Computed properties of Ti8CuNi2Pt (I4/mmm)

This crystal was derived from Ti2Ni (I4/mmm) by making a 1 + 1 superlattice of Ni and Pt (001) planes, then replacing 50% of the Pt by Cu in an ordered pattern.

How was it computed?
The geometry is from r2SCAN (500 eV cutoff) under symmetry constraints. Values from the hybrid HSE06 and PBEsol follow a separate relaxation.

Computing times, on virtual CPUs of a shared AMD EPYC server
Method | k-points | One run
r2SCAN | 8×8×8 | 2 min on 1 CPU
PBEsol | 8×8×8 | 81 s on 1 CPU
r2SCAN (second run) | 8×8×8 | 68 s on 1 CPU
HSE06 | 8×8×8 | 59 s on 16 CPUs
HSE12s | 8×8×8 | 62 s on 16 CPUs
One run is the wall time to compute the 12-atom cell from scratch, at fixed geometry with those k-points, plus any analysis of its bands, orbitals and charges, which differs between methods.

The properties listed below are for a state with no moment on Ni. HSE06 tends to make a metal's bands too wide and its moments too large, so a GGA is often nearer to measurement. The density of states is a broadened average over interpolated bands, and can be 20% or more from the value at the Fermi level itself.

Where are the atoms?
The crystal is tetragonal (I4/mmm). Its primitive cell in POSCAR format:
Ti8CuNi2Pt
1.0
-3.0123 3.0123 0
-3.0123 -3.0123 0
3.0123 0 9.9304
Ti Cu Pt Ni
8 1 1 2
Direct
0.1742 0.1742 0.3485
0.6738 0.6738 0.3476
0.4163 0.9163 0.8326
0.9163 0.4163 0.8326
0.0837 0.5837 0.1674
0.5837 0.0837 0.1674
0.3262 0.3262 0.6524
0.8258 0.8258 0.6515
0 0 0
0.5 0.5 0
0.25 0.75 0.5
0.75 0.25 0.5

What does the calculation predict?
Formation energy (eV/atom): r2SCAN gives −0.370, HSE06 gives −0.359, PBEsol gives −0.367
Volume per atom (Å³): r2SCAN gives 15.02, HSE06 gives 14.98, PBEsol gives 14.67
Bulk modulus (GPa): r2SCAN gives 152, PBEsol gives 156
Density of states within 0.4 eV of E_F (states/eV per atom): r2SCAN gives 0.77, HSE06 gives 0.55, PBEsol gives 0.82

It has no band gap in r2SCAN, and the states at the Fermi level are mainly Ti d. It has none in HSE06 or HSE12s either.

What is known of its stability?
At 0 K, PBEsol finds no imaginary vibration at the zone centre. Its r2SCAN energy of mixing from Ti4NiPt and Ti4CuNi in the P4/mmm structure is −8 meV/atom.